Computed properties of Ta2Nb4N3 (C2/m)

This crystal was built from Nb2N (P-31m) by replacing 33.3% of the Nb by Ta in an ordered pattern.

The geometry is from PBEsol (VASP, 520 eV cutoff) under symmetry constraints. Values from the machine-learned potential PET-MAD-S 1.6 follow a separate relaxation.

Computing times, on virtual CPUs of a shared server
Method | k-points | One run
PBEsol (VASP) | 7×7×7 | 4.2 min on 2 CPUs
SCAN (VASP) | 7×7×7 | 6.6 min on 4 CPUs
PET-MAD-S 1.6 | n/a | under 1 s on 1 CPU
One run is the wall time to compute the 9-atom cell from scratch, at fixed geometry with those k-points, plus any analysis of its bands, orbitals and charges, which differs between methods.

The density of states is a broadened average over interpolated bands, and can be 20% or more from the value at the Fermi level itself.

Property | Method and value
Formation energy (eV/atom) | PBEsol gives −1.096, PET-MAD-S 1.6 gives −1.057
Volume per atom (Å³) | PBEsol gives 13.16, PET-MAD-S 1.6 gives 13.44
Bulk modulus (GPa) | PET-MAD-S 1.6 gives 224
Density of states within 0.4 eV of E_F (states/eV per atom) | PBEsol gives 0.40

It has no band gap in PBEsol, and the states at the Fermi level are mainly Nb d and Ta d.

At 0 K, PET-MAD-S 1.6 finds no imaginary vibration in a supercell of 72 atoms. Its PBEsol energy of mixing from Nb2N and Ta2N in the P-31m structure is −4 meV/atom.

The crystal is monoclinic (C2/m). Its primitive cell in fractional coordinates:
a, b, c = 5.254, 5.254, 4.94 Å; α, β, γ = 90.03°, 90.03°, 119.76°
N 0.6642 0.3358 0.5
N 0.3358 0.6642 0.5
N 0 0 0
Nb 0.9989 0.3329 0.75
Nb 0.3329 0.9989 0.75
Nb 0.0011 0.6671 0.25
Nb 0.6671 0.0011 0.25
Ta 0.6658 0.6658 0.7554
Ta 0.3342 0.3342 0.2446